Relaxed structures: WMo

One point defect at a time was put into WMo: Mo vacancy (next to 4 Mo and 4 W); W-on-Mo antisite (next to 4 Mo and 4 W); W vacancy (next to 2 Mo and 6 W). The perfect cell has 24 atoms. Its lattice was held, and the atoms relaxed.

A neutral Mo vacancy (next to 4 Mo and 4 W) in WMo (C2/m), 24-atom cell, relaxed in r2SCAN:
23
Lattice="4.9958 -4.7404 -0.0005 -4.9958 -4.7404 0.0005 3.9975 0 -7.9967" pbc="T T T"
W 2.504 -7.906 -7.483
W 2.497 -4.74 -7.489
W 2.504 -1.574 -7.483
W 4.515 -6.316 -6.484
W -0.526 -4.74 -6.484
W 4.515 -3.165 -6.484
Mo 1.506 -6.338 -5.494
Mo 1.506 -3.142 -5.494
Mo 3.491 -7.907 -4.505
Mo 3.542 -4.74 -4.506
Mo 3.491 -1.574 -4.505
Mo 0.487 -7.904 -3.509
Mo 0.505 -4.74 -3.501
Mo 0.487 -1.577 -3.509
Mo 2.477 -6.322 -2.511
Mo -2.508 -4.74 -2.527
Mo 2.477 -3.159 -2.511
W -0.506 -6.33 -1.508
W 4.488 -4.74 -1.505
W -0.506 -3.151 -1.508
W 1.509 -7.9 -0.497
W 1.503 -4.74 -0.476
W 1.509 -1.58 -0.497

A neutral Mo vacancy (next to 4 Mo and 4 W) in WMo (C2/m), 24-atom cell, relaxed in PBEsol:
23
Lattice="4.969 -4.7126 0.0006 -4.969 -4.7126 -0.0006 3.9743 0 -7.9507" pbc="T T T"
W 2.488 -7.86 -7.438
W 2.484 -4.713 -7.442
W 2.488 -1.565 -7.438
W 4.492 -6.278 -6.441
W -0.52 -4.713 -6.445
W 4.492 -3.147 -6.441
Mo 1.496 -6.299 -5.459
Mo 1.496 -3.126 -5.459
Mo 3.468 -7.862 -4.479
Mo 3.517 -4.713 -4.478
Mo 3.468 -1.564 -4.479
Mo 0.485 -7.859 -3.491
Mo 0.5 -4.713 -3.485
Mo 0.485 -1.566 -3.491
Mo 2.462 -6.285 -2.5
Mo -2.495 -4.713 -2.515
Mo 2.462 -3.141 -2.5
W -0.504 -6.292 -1.502
W 4.464 -4.713 -1.498
W -0.504 -3.133 -1.502
W 1.503 -7.855 -0.494
W 1.495 -4.713 -0.476
W 1.503 -1.571 -0.494

A neutral W-on-Mo antisite (next to 4 Mo and 4 W) in WMo (C2/m), 24-atom cell, relaxed in r2SCAN:
24
Lattice="4.9958 -4.7404 -0.0005 -4.9958 -4.7404 0.0005 3.9975 0 -7.9967" pbc="T T T"
W 2.501 -7.9 -7.495
W 2.499 -4.74 -7.494
W 2.501 -1.581 -7.495
W 4.503 -6.321 -6.492
W -0.493 -4.74 -6.49
W 4.503 -3.16 -6.492
Mo 1.506 -6.321 -5.492
W 6.503 -4.74 -5.491
Mo 1.506 -3.16 -5.492
Mo 3.502 -7.9 -4.495
Mo 3.502 -4.74 -4.497
Mo 3.502 -1.58 -4.495
Mo 0.497 -7.9 -3.5
Mo 0.498 -4.74 -3.5
Mo 0.497 -1.581 -3.5
Mo 2.492 -6.32 -2.503
Mo -2.505 -4.74 -2.504
Mo 2.492 -3.161 -2.503
W -0.507 -6.319 -1.506
W 4.489 -4.74 -1.507
W -0.507 -3.161 -1.506
W 1.496 -7.901 -0.504
W 1.496 -4.74 -0.502
W 1.496 -1.58 -0.504

A neutral W-on-Mo antisite (next to 4 Mo and 4 W) in WMo (C2/m), 24-atom cell, relaxed in PBEsol:
24
Lattice="4.969 -4.7126 0.0006 -4.969 -4.7126 -0.0006 3.9743 0 -7.9507" pbc="T T T"
W 2.486 -7.853 -7.451
W 2.484 -4.713 -7.45
W 2.486 -1.572 -7.451
W 4.478 -6.284 -6.452
W -0.49 -4.713 -6.451
W 4.478 -3.141 -6.452
Mo 1.497 -6.283 -5.458
W 6.468 -4.713 -5.456
Mo 1.497 -3.142 -5.458
Mo 3.482 -7.854 -4.468
Mo 3.481 -4.713 -4.469
Mo 3.482 -1.571 -4.468
Mo 0.494 -7.853 -3.48
Mo 0.496 -4.713 -3.481
Mo 0.494 -1.572 -3.48
Mo 2.477 -6.283 -2.491
Mo -2.491 -4.713 -2.492
Mo 2.477 -3.143 -2.491
W -0.505 -6.282 -1.5
W 4.464 -4.713 -1.5
W -0.505 -3.143 -1.5
W 1.488 -7.855 -0.502
W 1.488 -4.713 -0.501
W 1.488 -1.57 -0.502

A neutral W vacancy (next to 2 Mo and 6 W) in WMo (C2/m), 24-atom cell, relaxed in r2SCAN:
23
Lattice="4.9958 -4.7404 -0.0005 -4.9958 -4.7404 0.0005 3.9975 0 -7.9967" pbc="T T T"
W 2.5 -7.885 -7.493
W 2.5 -1.596 -7.493
W 4.491 -6.31 -6.503
W -0.458 -4.74 -6.502
W 4.491 -3.171 -6.503
Mo 1.502 -6.314 -5.505
Mo 6.506 -4.74 -5.495
Mo 1.502 -3.167 -5.505
Mo 3.487 -7.898 -4.504
Mo 3.493 -4.74 -4.522
Mo 3.487 -1.582 -4.504
Mo 0.497 -7.887 -3.506
Mo 0.497 -4.74 -3.5
Mo 0.497 -1.593 -3.506
Mo 2.506 -6.322 -2.495
Mo -2.498 -4.74 -2.476
Mo 2.506 -3.158 -2.495
W -0.504 -6.313 -1.487
W 4.487 -4.74 -1.499
W -0.504 -3.168 -1.487
W 1.509 -7.909 -0.497
W 1.466 -4.74 -0.494
W 1.509 -1.572 -0.497

A neutral W vacancy (next to 2 Mo and 6 W) in WMo (C2/m), 24-atom cell, relaxed in PBEsol:
23
Lattice="4.969 -4.7126 0.0006 -4.969 -4.7126 -0.0006 3.9743 0 -7.9507" pbc="T T T"
W 2.485 -7.84 -7.449
W 2.485 -1.585 -7.449
W 4.463 -6.272 -6.464
W -0.46 -4.713 -6.462
W 4.463 -3.154 -6.464
Mo 1.493 -6.276 -5.472
Mo 6.467 -4.713 -5.463
Mo 1.493 -3.15 -5.472
Mo 3.465 -7.853 -4.478
Mo 3.472 -4.713 -4.492
Mo 3.465 -1.573 -4.478
Mo 0.494 -7.842 -3.487
Mo 0.494 -4.713 -3.481
Mo 0.494 -1.584 -3.487
Mo 2.494 -6.285 -2.482
Mo -2.485 -4.713 -2.468
Mo 2.494 -3.14 -2.482
W -0.502 -6.274 -1.481
W 4.466 -4.713 -1.49
W -0.502 -3.151 -1.481
W 1.503 -7.863 -0.493
W 1.462 -4.713 -0.493
W 1.503 -1.562 -0.493
